Magnetic moments of Zr9MoCr3Ni (P63/mmc)

The starting structure is that of Zr9Mo4Fe (P63/mmc), with Fe replaced by Ni, and the Mo on one of its sites replaced by Cr.

VASP relaxed the atoms and the lattice in PBE, with PBE PAW potentials (Cr_pv, Ni_pv, Zr_sv, Mo_pv), a 520 eV cutoff, Gaussian smearing of 0.1 eV and 4×4×3 k-points along the computed cell's own vectors. The spins are collinear and spin–orbit coupling is left out, so no moment has an orbital part. An atom's moment is the part within a sphere round it, so the atoms' moments needn't add up to the cell's. In a test, a search of spin orders like the one below ended with antiparallel spins for three in four known antiferromagnets, and with parallel ones for seven in eight ferromagnets.

Computing times, on virtual CPUs of a shared server
Method | k-points | Work | Runs | Total CPU time
PBE (VASP) | 4×4×3 | 1 cell of 28 atoms, relaxed | 4 | 22 h
A total includes any relaxation, mostly from another method's geometry, and further runs for band edges, spin states, other properties or references, whose cells and meshes can differ.

The PBE formation energy is against the pure elements, each relaxed by the same method, and has no fitted corrections. In a test on known compounds, such values lay typically 0.05 eV per atom from measured enthalpies, and over 0.18 in one case of ten. It doesn't show whether the crystal is stable against other compounds.

Property | Method and value
Net spin moment of the 28-atom cell | PBE gives 0.00 μB
Formation energy | PBE gives −0.048 eV/atom
Volume | PBE gives 19.18 Å³ per atom

In PBE the state given has no atom with a moment of 0.1 μB or more, and no gap or one of under 0.1 eV. Its spins started with sizes of 3 μB on Cr and 1.5 μB on Ni. The crystal was first relaxed from a start with parallel spins, and two other patterns of signs were then tried at that geometry. The first state is the one given. The nearest other had parallel spins, with a net moment of 0.01 μB for this cell, and lay within 1 meV per atom of Cr or Ni of it, above or below. So small a difference leaves the true order open. The relaxation kept the symmetry of the atoms and their starting spins. Any distortions of under 0.02 Å were then averaged out.

The crystal is hexagonal, P63/mmc (No. 194), with a = 8.732 Å, c = 8.134 Å. These and the sites are of the conventional cell, and the computed one has 28 atoms.

Element | Site | Position | Spin moment in PBE (μB)
Cr | 6h | 0.2132, 0.1066, 1/4 | 0.00
Ni | 2c | 1/3, 2/3, 1/4 | 0.00
Zr | 12k | 0.1963, 0.3925, 0.0558 | 0.00
Zr | 6h | 0.5424, 0.0849, 1/4 | 0.00
Mo | 2a | 0, 0, 0 | 0.00